Relaxed structures: CsSnBr3

In CsSnBr3, every Br atom was replaced by Cl or I. Each began in the structure of CsSnBr3, and the atoms and the lattice relaxed within its symmetry.

CsSnBr3 (I4/mcm), relaxed in PBEsol0 (our DFT code):
{"group": "I4/mcm", "cell": {"a": 8.056, "c": 11.64}, "sites": [["Br", "4a", 0, 0, 0.25], ["Br", "8h", 0.2013, 0.2987, 0.5], ["Cs", "4b", 0, 0.5, 0.25], ["Sn", "4c", 0, 0, 0]]}

CsSnBr3 (I4/mcm), relaxed in LDA (CP2K):
{"group": "I4/mcm", "cell": {"a": 7.886, "c": 11.63}, "sites": [["Br", "4a", 0, 0, 0.25], ["Br", "8h", 0.186, 0.314, 0.5], ["Cs", "4b", 0, 0.5, 0.25], ["Sn", "4c", 0, 0, 0]]}

CsSnCl3 (I4/mcm), relaxed in PBEsol (our DFT code):
{"group": "I4/mcm", "cell": {"a": 7.717, "c": 11.12}, "sites": [["Cl", "4a", 0, 0, 0.25], ["Cl", "8h", 0.204, 0.296, 0.5], ["Cs", "4b", 0, 0.5, 0.25], ["Sn", "4c", 0, 0, 0]]}

CsSnCl3 (I4/mcm), relaxed in r2SCAN (our DFT code):
{"group": "I4/mcm", "cell": {"a": 7.811, "c": 11.218}, "sites": [["Cl", "4a", 0, 0, 0.25], ["Cl", "8h", 0.2101, 0.2899, 0.5], ["Cs", "4b", 0, 0.5, 0.25], ["Sn", "4c", 0, 0, 0]]}

CsSnCl3 (I4/mcm), relaxed in SCAN+rVV10 (VASP):
{"group": "I4/mcm", "cell": {"a": 7.71, "c": 11.172}, "sites": [["Cl", "4a", 0, 0, 0.25], ["Cl", "8h", 0.2024, 0.2976, 0], ["Cs", "4b", 0, 0.5, 0.25], ["Sn", "4c", 0, 0, 0]]}

CsSnCl3 (I4/mcm), relaxed in PBEsol0 (our DFT code):
{"group": "I4/mcm", "cell": {"a": 7.715, "c": 11.126}, "sites": [["Cl", "4a", 0, 0, 0.25], ["Cl", "8h", 0.2035, 0.2965, 0], ["Cs", "4b", 0, 0.5, 0.25], ["Sn", "4c", 0, 0, 0]]}

CsSnCl3 (I4/mcm), relaxed in LDA (CP2K):
{"group": "I4/mcm", "cell": {"a": 7.55, "c": 11.026}, "sites": [["Cl", "4a", 0, 0, 0.25], ["Cl", "8h", 0.1936, 0.3064, 0], ["Cs", "4b", 0, 0.5, 0.25], ["Sn", "4c", 0, 0, 0]]}

CsSnI3 (I4/mcm), relaxed in HSE06 (our DFT code):
{"group": "I4/mcm", "cell": {"a": 8.716, "c": 12.613}, "sites": [["Cs", "4b", 0, 0.5, 0.25], ["I", "4a", 0, 0, 0.25], ["I", "8h", 0.1996, 0.3004, 0], ["Sn", "4c", 0, 0, 0]]}

CsSnI3 (I4/mcm), relaxed in PBEsol (our DFT code):
{"group": "I4/mcm", "cell": {"a": 8.541, "c": 12.425}, "sites": [["Cs", "4b", 0, 0.5, 0.25], ["I", "4a", 0, 0, 0.25], ["I", "8h", 0.1948, 0.3052, 0.5], ["Sn", "4c", 0, 0, 0]]}

CsSnI3 (I4/mcm), relaxed in r2SCAN (our DFT code):
{"group": "I4/mcm", "cell": {"a": 8.686, "c": 12.601}, "sites": [["Cs", "4b", 0, 0.5, 0.25], ["I", "4a", 0, 0, 0.25], ["I", "8h", 0.1993, 0.3007, 0], ["Sn", "4c", 0, 0, 0]]}

CsSnI3 (I4/mcm), relaxed in SCAN+rVV10 (VASP):
{"group": "I4/mcm", "cell": {"a": 8.584, "c": 12.515}, "sites": [["Cs", "4b", 0, 0.5, 0.25], ["I", "4a", 0, 0, 0.25], ["I", "8h", 0.1957, 0.3043, 0.5], ["Sn", "4c", 0, 0, 0]]}

CsSnI3 (I4/mcm), relaxed in PBEsol0 (our DFT code):
{"group": "I4/mcm", "cell": {"a": 8.547, "c": 12.423}, "sites": [["Cs", "4b", 0, 0.5, 0.25], ["I", "4a", 0, 0, 0.25], ["I", "8h", 0.1958, 0.3042, 0], ["Sn", "4c", 0, 0, 0]]}

CsSnI3 (I4/mcm), relaxed in LDA (CP2K):
{"group": "I4/mcm", "cell": {"a": 8.393, "c": 12.384}, "sites": [["Cs", "4b", 0, 0.5, 0.25], ["I", "4a", 0, 0, 0.25], ["I", "8h", 0.1849, 0.3151, 0.5], ["Sn", "4c", 0, 0, 0]]}

CsSnCl3 (I4/mcm), held on the lattice of CsSnBr3, relaxed in HSE06 (our DFT code):
{"group": "I4/mcm", "cell": {"a": 8.207, "c": 11.809}, "sites": [["Cl", "4a", 0, 0, 0.25], ["Cl", "8h", 0.2329, 0.2671, 0.5], ["Cs", "4b", 0, 0.5, 0.25], ["Sn", "4c", 0, 0, 0]]}

CsSnCl3 (I4/mcm), held on the lattice of CsSnBr3, relaxed in PBEsol (our DFT code):
{"group": "I4/mcm", "cell": {"a": 8.056, "c": 11.64}, "sites": [["Cl", "4a", 0, 0, 0.25], ["Cl", "8h", 0.2256, 0.2744, 0], ["Cs", "4b", 0, 0.5, 0.25], ["Sn", "4c", 0, 0, 0]]}

CsSnCl3 (I4/mcm), held on the lattice of CsSnBr3, relaxed in r2SCAN (our DFT code):
{"group": "I4/mcm", "cell": {"a": 8.163, "c": 11.763}, "sites": [["Cl", "4a", 0, 0, 0.25], ["Cl", "8h", 0.2318, 0.2682, 0], ["Cs", "4b", 0, 0.5, 0.25], ["Sn", "4c", 0, 0, 0]]}

CsSnCl3 (I4/mcm), held on the lattice of CsSnBr3, relaxed in SCAN+rVV10 (VASP):
{"group": "I4/mcm", "cell": {"a": 8.078, "c": 11.7}, "sites": [["Cl", "4a", 0, 0, 0.25], ["Cl", "8h", 0.232, 0.268, 0.5], ["Cs", "4b", 0, 0.5, 0.25], ["Sn", "4c", 0, 0, 0]]}

CsSnCl3 (I4/mcm), held on the lattice of CsSnBr3, relaxed in PBEsol0 (our DFT code):
{"group": "I4/mcm", "cell": {"a": 8.059, "c": 11.637}, "sites": [["Cl", "4a", 0, 0, 0.25], ["Cl", "8h", 0.2322, 0.2678, 0], ["Cs", "4b", 0, 0.5, 0.25], ["Sn", "4c", 0, 0, 0]]}

CsSnCl3 (I4/mcm), held on the lattice of CsSnBr3, relaxed in LDA (CP2K):
{"group": "I4/mcm", "cell": {"a": 7.888, "c": 11.632}, "sites": [["Cl", "4a", 0, 0, 0.25], ["Cl", "8h", 0.208, 0.292, 0.5], ["Cs", "4b", 0, 0.5, 0.25], ["Sn", "4c", 0, 0, 0]]}
